Relaxed structures: SiSn

One point defect at a time was put into SiSn: Si vacancy (next to 1 Si and 3 Sn); Sn vacancy (next to 1 Si and 3 Sn). The perfect cell has 32 atoms. Its lattice was held, and the atoms relaxed.

SiSn (R3m), relaxed in PBE (Quantum ESPRESSO):
{"group": "R3m", "cell": {"a": 4.271, "c": 42.407}, "sites": [["Si", "3a", 0, 0, 0.1328], ["Si", "3a", 0, 0, 0.6201], ["Si", "3a", 0, 0, 0.8147], ["Si", "3a", 0, 0, 0.8705], ["Sn", "3a", 0, 0, 0.071], ["Sn", "3a", 0, 0, 0.3077], ["Sn", "3a", 0, 0, 0.375], ["Sn", "3a", 0, 0, 0.5581]]}

A neutral Si vacancy (next to 1 Si and 3 Sn) in SiSn (R3m), 32-atom cell, relaxed in PBE (Quantum ESPRESSO):
{"group": "R3m", "cell": {"a": 8.542, "c": 42.407}, "sites": [["Si", "3a", 0, 0, 0.134], ["Si", "3a", 0, 0, 0.6195], ["Si", "3a", 0, 0, 0.8225], ["Si", "9b", 0.0053, 0.5027, 0.872], ["Si", "9b", 0.0055, 0.5027, 0.6172], ["Si", "9b", 0.1678, 0.3356, 0.1496], ["Si", "9b", 0.1679, 0.3357, 0.4688], ["Sn", "3a", 0, 0, 0.0719], ["Sn", "3a", 0, 0, 0.3034], ["Sn", "3a", 0, 0, 0.3732], ["Sn", "3a", 0, 0, 0.5571], ["Sn", "9b", 0.0014, 0.5007, 0.0729], ["Sn", "9b", 0.0017, 0.5009, 0.3747], ["Sn", "9b", 0.0371, 0.5185, 0.5541], ["Sn", "9b", 0.1673, 0.3345, 0.64]]}

A neutral Sn vacancy (next to 1 Si and 3 Sn) in SiSn (R3m), 32-atom cell, relaxed in PBE (Quantum ESPRESSO):
{"group": "R3m", "cell": {"a": 8.542, "c": 42.407}, "sites": [["Si", "3a", 0, 0, 0.1303], ["Si", "3a", 0, 0, 0.6223], ["Si", "3a", 0, 0, 0.8146], ["Si", "3a", 0, 0, 0.8705], ["Si", "9b", 0.0005, 0.5002, 0.8698], ["Si", "9b", 0.0017, 0.5008, 0.8134], ["Si", "9b", 0.0025, 0.5013, 0.6203], ["Si", "9b", 0.1669, 0.3339, 0.4647], ["Sn", "3a", 0, 0, 0.3074], ["Sn", "3a", 0, 0, 0.3754], ["Sn", "3a", 0, 0, 0.5589], ["Sn", "9b", 0.1668, 0.3337, 0.8914], ["Sn", "9b", 0.1679, 0.3357, 0.6431], ["Sn", "9b", 0.1774, 0.3548, 0.4022], ["Sn", "9b", 0.2071, 0.4143, 0.7117]]}
